Y3InO6 (Pc)

Y3InO6 was derived from In2O3 (Pbcn) by replacing 75% of the In by Y in an ordered pattern.

Structure relaxed by r2SCAN in our DFT code. Also run on that structure: the hybrid PBE0 (VASP). Relaxed separately: PBEsol (our DFT code).

Computing times, on virtual CPUs of a shared Intel Xeon (Granite Rapids) server
Method | k-points | One run
r2SCAN (our DFT code) | 3×4×4 | 2.2 min on 2 CPUs
r2SCAN (VASP) | 3×4×4 | not given
PBEsol (our DFT code) | 3×4×4 | 2.9 min on 1 CPU
r2SCAN+D3(BJ) (our DFT code) | 3×4×4 | 2.2 min on 1 CPU
PBE0 (VASP) | 2×2×2 | not given
One run is the wall time to compute the 20-atom cell from scratch, at fixed geometry with those k-points, plus any analysis of its bands, orbitals and charges, which differs between methods.

Property | Method and value
Band gap (eV) | r2SCAN gives 4.32, PBE0 gives 6.02, PBEsol gives 3.61
Formation energy (eV/atom) | r2SCAN gives −3.310, PBEsol gives −3.084
Volume per atom (Å³) | r2SCAN gives 13.62, PBEsol gives 13.44
Mean static permittivity | PBEsol gives 19.4
Bulk modulus (GPa) | PBEsol gives 157
Harmonic-mean electron mass (m_e) | r2SCAN gives 0.456, PBEsol gives 0.438

In r2SCAN the gap is indirect; the valence edge is mainly O p; the conduction edge is mainly Y s, O s and In s.

At 0 K, PBEsol finds no imaginary vibration at the zone centre. Its r2SCAN energy of mixing from In2O3 and Y2O3 in the Pbcn structure is +10 meV/atom.

data_Y3InO6
_symmetry_space_group_name_H-M 'Pc'
_symmetry_Int_Tables_number 7
_cell_length_a 5.681
_cell_length_b 5.831
_cell_length_c 9.983
_cell_angle_alpha 90
_cell_angle_beta 124.58
_cell_angle_gamma 90
loop_
_atom_site_label
_atom_site_fract_x
_atom_site_fract_y
_atom_site_fract_z
O1 0.7575 0.3777 0.1522
O2 0.2313 0.1631 0.8458
O3 0.5529 0.132 0.6491
O4 0.4673 0.3401 0.3544
O5 0.0515 0.5161 0.0104
O6 0.9577 0.0107 0.0067
Y1 0.6348 0.7095 0.3791
Y2 0.3614 0.2282 0.113
Y3 0.1248 0.2147 0.38
In1 0.8608 0.7291 0.1094

Y has 6 O at 2.22 to 2.45 Å; In has 6 O at 2.16 to 2.28 Å.